Computed properties of Ni7AuSn8 (P-3m1)

This crystal was modelled from PtSn (P63/mmc) by replacing 87.5% of the Pt by Ni in an ordered pattern, then replacing Pt by Au.

Method
We optimised the atoms and lattice with plane-wave r2SCAN in our DFT code, keeping the symmetry. For comparison we relaxed it with the hybrid HSE06 (our DFT code) and PBEsol (our DFT code).

Computing times, on virtual CPUs of a shared AMD EPYC server
Method | k-points | One run
r2SCAN (our DFT code) | 6×4×4 | 86 s on 1 CPU
PBEsol (our DFT code) | 6×4×4 | 58 s on 1 CPU
revTPSS (VASP) | 6×4×4 | not given
HSE06 (our DFT code) | 6×4×4 | 60 s on 8 CPUs
One run is the wall time to compute the 16-atom cell from scratch, at fixed geometry with those k-points, plus any analysis of its bands, orbitals and charges, which differs between methods.

The properties listed below are for a state with no moment on Ni. HSE06 tends to make a metal's bands too wide and its moments too large, so a GGA is often nearer to measurement. The density of states is a broadened average over interpolated bands, and can be 20% or more from the value at the Fermi level itself.

Properties
Property | Method and value
Formation energy (eV/atom) | r2SCAN gives −0.195, HSE06 gives −0.251, PBEsol gives −0.287
Volume per atom (Å³) | r2SCAN gives 17.68, HSE06 gives 17.57, PBEsol gives 17.42
Bulk modulus (GPa) | r2SCAN gives 121, HSE06 gives 121, PBEsol gives 124
Density of states within 0.4 eV of E_F (states/eV per atom) | r2SCAN gives 0.46, HSE06 gives 0.36, PBEsol gives 0.47
Shear modulus (GPa) | r2SCAN gives 53, HSE06 gives 47, PBEsol gives 51

It has no band gap in r2SCAN. It has none in HSE06 either. The machine-learned potential SevenNet-0 disagrees on the shear modulus, giving 22 GPa. Local-orbital vdW-DF in the program SIESTA disagrees on the formation energy, giving −0.013 eV/atom.

Stability
At 0 K, PBEsol finds no imaginary vibration at the zone centre.

Structure
data_Ni7AuSn8
_symmetry_space_group_name_H-M 'P-3m1'
_symmetry_Int_Tables_number 164
_cell_length_a 8.003
_cell_length_b 8.003
_cell_length_c 5.099
_cell_angle_alpha 90
_cell_angle_beta 90
_cell_angle_gamma 120
loop_
_atom_site_label
_atom_site_fract_x
_atom_site_fract_y
_atom_site_fract_z
Sn1 0.3496 0.1748 0.2371
Sn2 0.3333 0.6667 0.2562
Ni1 0 0.5 0
Ni2 0 0 0
Ni3 0 0.5 0.5
Au1 0 0 0.5